Relaxed structures: TiCo2

In TiCo2, one Co atom in 16 was replaced by Mg or Mo. All runs used one cell of 24 atoms, in which the atoms and the lattice relaxed.

TiCo2 (Fd-3m), relaxed in vdW-DF3-opt1 (Quantum ESPRESSO):
{"group": "Fd-3m", "origin": 2, "cell": {"a": 6.556}, "sites": [["Co", "16d", 0, 0, 0.5], ["Ti", "8a", 0.125, 0.125, 0.125]]}

Mg substituting for Co in TiCo2 (Fd-3m), 1 in 16, relaxed in r2SCAN (our DFT code):
{"group": "R-3m", "cell": {"a": 9.411, "c": 11.419}, "sites": [["Co", "9d", 0, 0.5, 0.5], ["Co", "18f", 0, 0.2509, 0], ["Co", "18h", 0.0843, 0.1686, 0.673], ["Mg", "3b", 0, 0, 0.5], ["Ti", "6c", 0, 0, 0.1212], ["Ti", "18h", 0.0105, 0.5052, 0.8744]]}

Mg substituting for Co in TiCo2 (Fd-3m), 1 in 16, relaxed in PBEsol (our DFT code):
{"group": "R-3m", "cell": {"a": 9.368, "c": 11.388}, "sites": [["Co", "9d", 0, 0.5, 0.5], ["Co", "18f", 0, 0.2509, 0], ["Co", "18h", 0.0842, 0.1684, 0.6731], ["Mg", "3b", 0, 0, 0.5], ["Ti", "6c", 0, 0, 0.121], ["Ti", "18h", 0.0107, 0.5053, 0.8746]]}

Mg substituting for Co in TiCo2 (Fd-3m), 1 in 16, relaxed in vdW-DF3-opt1 (Quantum ESPRESSO):
{"group": "R-3m", "cell": {"a": 9.374, "c": 11.383}, "sites": [["Co", "9d", 0, 0.5, 0.5], ["Co", "18f", 0, 0.2508, 0], ["Co", "18h", 0.0842, 0.1684, 0.6728], ["Mg", "3b", 0, 0, 0.5], ["Ti", "6c", 0, 0, 0.1211], ["Ti", "18h", 0.0106, 0.5053, 0.8744]]}

Mg substituting for Co in TiCo2 (Fd-3m), 1 in 16, relaxed in r2SCAN+rVV10 (our DFT code):
{"group": "R-3m", "cell": {"a": 9.385, "c": 11.387}, "sites": [["Co", "9d", 0, 0.5, 0.5], ["Co", "18f", 0, 0.2508, 0], ["Co", "18h", 0.0843, 0.1686, 0.6728], ["Mg", "3b", 0, 0, 0.5], ["Ti", "6c", 0, 0, 0.1212], ["Ti", "18h", 0.0102, 0.5051, 0.8744]]}

Mg substituting for Co in TiCo2 (Fd-3m), 1 in 16, relaxed in HSE06 (our DFT code):
{"group": "R-3m", "cell": {"a": 9.401, "c": 11.28}, "sites": [["Co", "9d", 0, 0.5, 0.5], ["Co", "18f", 0, 0.2513, 0], ["Co", "18h", 0.084, 0.168, 0.6725], ["Mg", "3b", 0, 0, 0.5], ["Ti", "6c", 0, 0, 0.1219], ["Ti", "18h", 0.0114, 0.5057, 0.8728]]}

Mo substituting for Co in TiCo2 (Fd-3m), 1 in 16, relaxed in r2SCAN (our DFT code):
{"group": "R-3m", "cell": {"a": 9.408, "c": 11.443}, "sites": [["Co", "9d", 0, 0.5, 0.5], ["Co", "18f", 0, 0.2488, 0], ["Co", "18h", 0.0853, 0.1706, 0.667], ["Mo", "3b", 0, 0, 0.5], ["Ti", "6c", 0, 0, 0.1232], ["Ti", "18h", 0.0115, 0.5058, 0.8745]]}

Mo substituting for Co in TiCo2 (Fd-3m), 1 in 16, relaxed in PBEsol (our DFT code):
{"group": "R-3m", "cell": {"a": 9.36, "c": 11.415}, "sites": [["Co", "9d", 0, 0.5, 0.5], ["Co", "18f", 0, 0.2488, 0], ["Co", "18h", 0.085, 0.1701, 0.6678], ["Mo", "3b", 0, 0, 0.5], ["Ti", "6c", 0, 0, 0.1234], ["Ti", "18h", 0.0107, 0.5054, 0.8745]]}

Mo substituting for Co in TiCo2 (Fd-3m), 1 in 16, relaxed in vdW-DF3-opt1 (Quantum ESPRESSO):
{"group": "R-3m", "cell": {"a": 9.366, "c": 11.423}, "sites": [["Co", "9d", 0, 0.5, 0.5], ["Co", "18f", 0, 0.2488, 0], ["Co", "18h", 0.0851, 0.1702, 0.6679], ["Mo", "3b", 0, 0, 0.5], ["Ti", "6c", 0, 0, 0.1233], ["Ti", "18h", 0.011, 0.5055, 0.8745]]}

Mo substituting for Co in TiCo2 (Fd-3m), 1 in 16, relaxed in r2SCAN+rVV10 (our DFT code):
{"group": "R-3m", "cell": {"a": 9.382, "c": 11.414}, "sites": [["Co", "9d", 0, 0.5, 0.5], ["Co", "18f", 0, 0.2489, 0], ["Co", "18h", 0.0853, 0.1706, 0.6671], ["Mo", "3b", 0, 0, 0.5], ["Ti", "6c", 0, 0, 0.1232], ["Ti", "18h", 0.0115, 0.5057, 0.8745]]}

Mo substituting for Co in TiCo2 (Fd-3m), 1 in 16, relaxed in HSE06 (our DFT code):
{"group": "R-3m", "cell": {"a": 9.408, "c": 11.301}, "sites": [["Co", "9d", 0, 0.5, 0.5], ["Co", "18f", 0, 0.2485, 0], ["Co", "18h", 0.0857, 0.1715, 0.6635], ["Mo", "3b", 0, 0, 0.5], ["Ti", "6c", 0, 0, 0.1205], ["Ti", "18h", 0.0157, 0.5078, 0.874]]}
